Relaxed structures: ZrAuAg2

In ZrAuAg2, every Ag atom was replaced by Li or Cu. Each began in the structure of ZrAuAg2, and the atoms and the lattice relaxed within its symmetry.

ZrAuAg2 (Pmm2), relaxed in PBEsol (our DFT code):
{"group": "Pmm2", "cell": {"a": 3.02, "b": 3.757, "c": 6.348}, "sites": [["Ag", "1a", 0, 0, 0.4942], ["Ag", "1d", 0.5, 0.5, 0.7231], ["Au", "1d", 0.5, 0.5, 0.2473], ["Zr", "1a", 0, 0, 0.9997]]}

ZrAuAg2 (Pmm2), relaxed in WC (GPAW):
{"group": "Pmm2", "cell": {"a": 3.037, "b": 3.755, "c": 6.36}, "sites": [["Ag", "1a", 0, 0, 0.4952], ["Ag", "1d", 0.5, 0.5, 0.7239], ["Au", "1d", 0.5, 0.5, 0.2463], ["Zr", "1a", 0, 0, 0.9989]]}

ZrAuAg2 (Pmm2), relaxed in MS2 (VASP):
{"group": "Pmm2", "cell": {"a": 3.048, "b": 3.739, "c": 6.375}, "sites": [["Ag", "1a", 0, 0, 0.4931], ["Ag", "1d", 0.5, 0.5, 0.7221], ["Au", "1d", 0.5, 0.5, 0.2483], ["Zr", "1a", 0, 0, 0.0008]]}

ZrAuLi2 (Pmm2), relaxed in PBEsol (our DFT code):
{"group": "Pmm2", "cell": {"a": 2.941, "b": 3.373, "c": 7.159}, "sites": [["Au", "1d", 0.5, 0.5, 0.2731], ["Li", "1a", 0, 0, 0.4733], ["Li", "1d", 0.5, 0.5, 0.6986], ["Zr", "1a", 0, 0, 0.0193]]}

ZrAuLi2 (Pmm2), relaxed in WC (GPAW):
{"group": "Pmm2", "cell": {"a": 2.964, "b": 3.405, "c": 7.144}, "sites": [["Au", "1d", 0.5, 0.5, 0.2707], ["Li", "1a", 0, 0, 0.4739], ["Li", "1d", 0.5, 0.5, 0.7003], ["Zr", "1a", 0, 0, 0.0194]]}

ZrAuLi2 (Pmm2), relaxed in MS2 (VASP):
{"group": "Pmm2", "cell": {"a": 2.955, "b": 3.404, "c": 7.114}, "sites": [["Au", "1d", 0.5, 0.5, 0.2727], ["Li", "1a", 0, 0, 0.4749], ["Li", "1d", 0.5, 0.5, 0.6969], ["Zr", "1a", 0, 0, 0.0198]]}

ZrAuCu2 (Pmm2), relaxed in PBEsol (our DFT code):
{"group": "Pmm2", "cell": {"a": 2.922, "b": 3.284, "c": 6.382}, "sites": [["Au", "1d", 0.5, 0.5, 0.2767], ["Cu", "1a", 0, 0, 0.5151], ["Cu", "1d", 0.5, 0.5, 0.6995], ["Zr", "1a", 0, 0, 0.973]]}

ZrAuCu2 (Pmm2), relaxed in WC (GPAW):
{"group": "Pmm2", "cell": {"a": 2.95, "b": 3.293, "c": 6.382}, "sites": [["Au", "1d", 0.5, 0.5, 0.2746], ["Cu", "1a", 0, 0, 0.5162], ["Cu", "1d", 0.5, 0.5, 0.7008], ["Zr", "1a", 0, 0, 0.9727]]}

ZrAuCu2 (Pmm2), relaxed in MS2 (VASP):
{"group": "Pmm2", "cell": {"a": 2.942, "b": 3.269, "c": 6.368}, "sites": [["Au", "1d", 0.5, 0.5, 0.2785], ["Cu", "1a", 0, 0, 0.5151], ["Cu", "1d", 0.5, 0.5, 0.6969], ["Zr", "1a", 0, 0, 0.9738]]}

ZrAuCu2 (Pmm2), held on the lattice of ZrAuAg2, relaxed in r2SCAN (our DFT code):
{"group": "Pmm2", "cell": {"a": 3.062, "b": 3.724, "c": 6.538}, "sites": [["Au", "1d", 0.5, 0.5, 0.268], ["Cu", "1a", 0, 0, 0.5214], ["Cu", "1d", 0.5, 0.5, 0.6972], ["Zr", "1a", 0, 0, 0.9778]]}

ZrAuCu2 (Pmm2), held on the lattice of ZrAuAg2, relaxed in PBEsol (our DFT code):
{"group": "Pmm2", "cell": {"a": 3.02, "b": 3.757, "c": 6.347}, "sites": [["Au", "1d", 0.5, 0.5, 0.2678], ["Cu", "1a", 0, 0, 0.5156], ["Cu", "1d", 0.5, 0.5, 0.6998], ["Zr", "1a", 0, 0, 0.9811]]}

ZrAuCu2 (Pmm2), held on the lattice of ZrAuAg2, relaxed in WC (GPAW):
{"group": "Pmm2", "cell": {"a": 3.037, "b": 3.756, "c": 6.358}, "sites": [["Au", "1d", 0.5, 0.5, 0.265], ["Cu", "1a", 0, 0, 0.5171], ["Cu", "1d", 0.5, 0.5, 0.7017], ["Zr", "1a", 0, 0, 0.9805]]}

ZrAuCu2 (Pmm2), held on the lattice of ZrAuAg2, relaxed in MS2 (VASP):
{"group": "Pmm2", "cell": {"a": 3.048, "b": 3.738, "c": 6.377}, "sites": [["Au", "1d", 0.5, 0.5, 0.2707], ["Cu", "1a", 0, 0, 0.5137], ["Cu", "1d", 0.5, 0.5, 0.6978], ["Zr", "1a", 0, 0, 0.9822]]}
